Relaxed structures: Ti2NbAl9

Biaxial strain was applied to Ti2NbAl9 in the (001) plane. Positive strain is tensile. Indices refer to the conventional cell of the ordered crystal (C2/m). On the tetragonal axes of the simpler crystal in which Ti and Nb aren't told apart, (001) is of the type {101}. The atoms and the rest of the lattice relaxed, so that the only stress is the imposed one.

Ti2NbAl9 (C2/m), +1% biaxial strain in the (001) plane, relaxed in r2SCAN (VASP):
{"group": "C2/m", "cell": {"a": 9.489, "b": 3.858, "c": 11.428, "beta": 114.3}, "sites": [["Al", "2b", 0, 0.5, 0], ["Al", "4i", 0.0025, 0.5, 0.6691], ["Al", "4i", 0.2486, 0.5, 0.2498], ["Al", "4i", 0.2494, 0, 0.0827], ["Al", "4i", 0.2497, 0, 0.4164], ["Nb", "2c", 0, 0, 0.5], ["Ti", "4i", 0.0012, 0, 0.8339]]}

Ti2NbAl9 (C2/m), +1% biaxial strain in the (001) plane, relaxed in PBEsol (VASP):
{"group": "C2/m", "cell": {"a": 9.479, "b": 3.853, "c": 11.408, "beta": 114.28}, "sites": [["Al", "2b", 0, 0.5, 0], ["Al", "4i", 0.0023, 0.5, 0.6692], ["Al", "4i", 0.2487, 0.5, 0.2498], ["Al", "4i", 0.2493, 0, 0.0827], ["Al", "4i", 0.2496, 0, 0.4164], ["Nb", "2c", 0, 0, 0.5], ["Ti", "4i", 0.0012, 0, 0.8339]]}

Ti2NbAl9 (C2/m), +2% biaxial strain in the (001) plane, relaxed in r2SCAN (VASP):
{"group": "C2/m", "cell": {"a": 9.583, "b": 3.896, "c": 11.383, "beta": 114.48}, "sites": [["Al", "2b", 0, 0.5, 0], ["Al", "4i", 0.0026, 0.5, 0.6691], ["Al", "4i", 0.2488, 0.5, 0.25], ["Al", "4i", 0.2493, 0, 0.0825], ["Al", "4i", 0.2496, 0, 0.4162], ["Nb", "2c", 0, 0, 0.5], ["Ti", "4i", 0.0011, 0, 0.8339]]}

Ti2NbAl9 (C2/m), +2% biaxial strain in the (001) plane, relaxed in PBEsol (VASP):
{"group": "C2/m", "cell": {"a": 9.573, "b": 3.891, "c": 11.362, "beta": 114.47}, "sites": [["Al", "2b", 0, 0.5, 0], ["Al", "4i", 0.0024, 0.5, 0.6692], ["Al", "4i", 0.2489, 0.5, 0.25], ["Al", "4i", 0.2492, 0, 0.0825], ["Al", "4i", 0.2494, 0, 0.4161], ["Nb", "2c", 0, 0, 0.5], ["Ti", "4i", 0.0012, 0, 0.8339]]}

Ti2NbAl9 (C2/m), +3% biaxial strain in the (001) plane, relaxed in r2SCAN (VASP):
{"group": "C2/m", "cell": {"a": 9.677, "b": 3.935, "c": 11.338, "beta": 114.65}, "sites": [["Al", "2b", 0, 0.5, 0], ["Al", "4i", 0.0027, 0.5, 0.6692], ["Al", "4i", 0.2491, 0.5, 0.2502], ["Al", "4i", 0.2492, 0, 0.0823], ["Al", "4i", 0.2495, 0, 0.4159], ["Nb", "2c", 0, 0, 0.5], ["Ti", "4i", 0.0011, 0, 0.8339]]}

Ti2NbAl9 (C2/m), +3% biaxial strain in the (001) plane, relaxed in PBEsol (VASP):
{"group": "C2/m", "cell": {"a": 9.667, "b": 3.929, "c": 11.316, "beta": 114.63}, "sites": [["Al", "2b", 0, 0.5, 0], ["Al", "4i", 0.0025, 0.5, 0.6693], ["Al", "4i", 0.249, 0, 0.0822], ["Al", "4i", 0.2492, 0.5, 0.2502], ["Al", "4i", 0.2493, 0, 0.4159], ["Nb", "2c", 0, 0, 0.5], ["Ti", "4i", 0.0012, 0, 0.8339]]}

Ti2NbAl9 (C2/m), +3% biaxial strain in the (001) plane, other dimensions held, relaxed in r2SCAN (VASP):
{"group": "C2/m", "cell": {"a": 9.677, "b": 3.935, "c": 11.53, "beta": 114.72}, "sites": [["Al", "2b", 0, 0.5, 0], ["Al", "4i", 0.003, 0.5, 0.6689], ["Al", "4i", 0.2488, 0.5, 0.2504], ["Al", "4i", 0.2493, 0, 0.0825], ["Al", "4i", 0.2496, 0, 0.4163], ["Nb", "2c", 0, 0, 0.5], ["Ti", "4i", 0.0012, 0, 0.8338]]}

Ti2NbAl9 (C2/m), +3% biaxial strain in the (001) plane, other dimensions held, relaxed in PBEsol (VASP):
{"group": "C2/m", "cell": {"a": 9.667, "b": 3.929, "c": 11.512, "beta": 114.71}, "sites": [["Al", "2b", 0, 0.5, 0], ["Al", "4i", 0.0027, 0.5, 0.6689], ["Al", "4i", 0.2489, 0.5, 0.2504], ["Al", "4i", 0.2492, 0, 0.0824], ["Al", "4i", 0.2495, 0, 0.4162], ["Nb", "2c", 0, 0, 0.5], ["Ti", "4i", 0.0013, 0, 0.8337]]}
